Relaxed structures: Re2WTiTe8

Hydrostatic pressure was applied to Re2WTiTe8. The atoms and the lattice relaxed at each pressure.

Re2WTiTe8 (Pm), unstable to distortion according to a learned potential, relaxed in PBE+D3(BJ) (VASP):
{"group": "Pm", "cell": {"a": 6.322, "b": 3.443, "c": 13.345, "beta": 94.66}, "sites": [["Re", "1b", 0.4428, 0.5, 0.0022], ["Re", "1b", 0.9245, 0.5, 0.5142], ["Te", "1a", 0.1457, 0, 0.3996], ["Te", "1a", 0.3193, 0, 0.8545], ["Te", "1a", 0.7067, 0, 0.1146], ["Te", "1a", 0.8376, 0, 0.6622], ["Te", "1b", 0.2116, 0.5, 0.1631], ["Te", "1b", 0.3254, 0.5, 0.6151], ["Te", "1b", 0.6447, 0.5, 0.3524], ["Te", "1b", 0.8067, 0.5, 0.8994], ["Ti", "1a", 0.0798, 0, 0.0129], ["W", "1a", 0.5551, 0, 0.5003]]}

Re2WTiTe8 (Pm), at 0.5 GPa, relaxed in PBE+D3(BJ) (VASP):
{"group": "Pm", "cell": {"a": 6.313, "b": 3.44, "c": 13.243, "beta": 94.82}, "sites": [["Re", "1b", 0.4421, 0.5, 0.0024], ["Re", "1b", 0.9252, 0.5, 0.5142], ["Te", "1a", 0.1457, 0, 0.3989], ["Te", "1a", 0.3178, 0, 0.8536], ["Te", "1a", 0.7071, 0, 0.1151], ["Te", "1a", 0.8388, 0, 0.6633], ["Te", "1b", 0.211, 0.5, 0.1643], ["Te", "1b", 0.3269, 0.5, 0.6155], ["Te", "1b", 0.6448, 0.5, 0.351], ["Te", "1b", 0.8055, 0.5, 0.8991], ["Ti", "1a", 0.0793, 0, 0.0132], ["W", "1a", 0.5558, 0, 0.4999]]}

Re2WTiTe8 (Pm), at 1 GPa, relaxed in PBE+D3(BJ) (VASP):
{"group": "Pm", "cell": {"a": 6.304, "b": 3.436, "c": 13.16, "beta": 95.03}, "sites": [["Re", "1b", 0.4409, 0.5, 0.0026], ["Re", "1b", 0.9266, 0.5, 0.5142], ["Te", "1a", 0.1461, 0, 0.3983], ["Te", "1a", 0.3156, 0, 0.8528], ["Te", "1a", 0.707, 0, 0.1157], ["Te", "1a", 0.8408, 0, 0.6643], ["Te", "1b", 0.2101, 0.5, 0.1653], ["Te", "1b", 0.3293, 0.5, 0.6159], ["Te", "1b", 0.645, 0.5, 0.3498], ["Te", "1b", 0.8036, 0.5, 0.8987], ["Ti", "1a", 0.0781, 0, 0.0133], ["W", "1a", 0.5569, 0, 0.4996]]}

Re2WTiTe8 (Pm), at 1.5 GPa, relaxed in PBE+D3(BJ) (VASP):
{"group": "Pm", "cell": {"a": 6.294, "b": 3.433, "c": 13.084, "beta": 95.1}, "sites": [["Re", "1b", 0.4412, 0.5, 0.0028], ["Re", "1b", 0.9263, 0.5, 0.5142], ["Te", "1a", 0.1454, 0, 0.3977], ["Te", "1a", 0.3155, 0, 0.8521], ["Te", "1a", 0.7079, 0, 0.1162], ["Te", "1a", 0.8409, 0, 0.6651], ["Te", "1b", 0.2099, 0.5, 0.1662], ["Te", "1b", 0.3294, 0.5, 0.6163], ["Te", "1b", 0.6444, 0.5, 0.3488], ["Te", "1b", 0.8038, 0.5, 0.8984], ["Ti", "1a", 0.0785, 0, 0.0134], ["W", "1a", 0.5567, 0, 0.4994]]}
